Relaxed structures: Cd5S3Se2

A uniaxial stress strained Cd5S3Se2 along [0001]. Positive strain is tensile. Indices refer to the conventional cell of the ordered crystal (R3m). The atoms and the rest of the lattice relaxed, so that the only stress is the imposed one.

Cd5S3Se2 (R3m), -0.75% uniaxial strain along [0001], relaxed in PBEsol (VASP):
{"group": "R3m", "cell": {"a": 4.206, "c": 51.045}, "sites": [["Cd", "3a", 0, 0, 0.1334], ["Cd", "3a", 0, 0, 0.268], ["Cd", "3a", 0, 0, 0.5368], ["Cd", "3a", 0, 0, 0.73], ["Cd", "3a", 0, 0, 0.9991], ["S", "3a", 0, 0, 0.2185], ["S", "3a", 0, 0, 0.6807], ["S", "3a", 0, 0, 0.9496], ["Se", "3a", 0, 0, 0.082], ["Se", "3a", 0, 0, 0.4852]]}

Cd5S3Se2 (R3m), +0.75% uniaxial strain along [0001], relaxed in PBEsol (VASP):
{"group": "R3m", "cell": {"a": 4.186, "c": 51.816}, "sites": [["Cd", "3a", 0, 0, 0.1331], ["Cd", "3a", 0, 0, 0.2677], ["Cd", "3a", 0, 0, 0.5365], ["Cd", "3a", 0, 0, 0.7298], ["Cd", "3a", 0, 0, 0.9988], ["S", "3a", 0, 0, 0.2187], ["S", "3a", 0, 0, 0.681], ["S", "3a", 0, 0, 0.9499], ["Se", "3a", 0, 0, 0.0823], ["Se", "3a", 0, 0, 0.4855]]}

Cd5S3Se2 (R3m), +1.5% uniaxial strain along [0001], relaxed in PBEsol (VASP):
{"group": "R3m", "cell": {"a": 4.176, "c": 52.202}, "sites": [["Cd", "3a", 0, 0, 0.0013], ["Cd", "3a", 0, 0, 0.2703], ["Cd", "3a", 0, 0, 0.4637], ["Cd", "3a", 0, 0, 0.7325], ["Cd", "3a", 0, 0, 0.8671], ["S", "3a", 0, 0, 0.0499], ["S", "3a", 0, 0, 0.3188], ["S", "3a", 0, 0, 0.7811], ["Se", "3a", 0, 0, 0.5144], ["Se", "3a", 0, 0, 0.9176]]}

Cd5S3Se2 (R3m), +1.5% uniaxial strain along [0001], other dimensions held, relaxed in PBEsol (VASP):
{"group": "R3m", "cell": {"a": 4.195, "c": 52.202}, "sites": [["Cd", "3a", 0, 0, 0.133], ["Cd", "3a", 0, 0, 0.2676], ["Cd", "3a", 0, 0, 0.5364], ["Cd", "3a", 0, 0, 0.7298], ["Cd", "3a", 0, 0, 0.9988], ["S", "3a", 0, 0, 0.2188], ["S", "3a", 0, 0, 0.6811], ["S", "3a", 0, 0, 0.95], ["Se", "3a", 0, 0, 0.0823], ["Se", "3a", 0, 0, 0.4855]]}
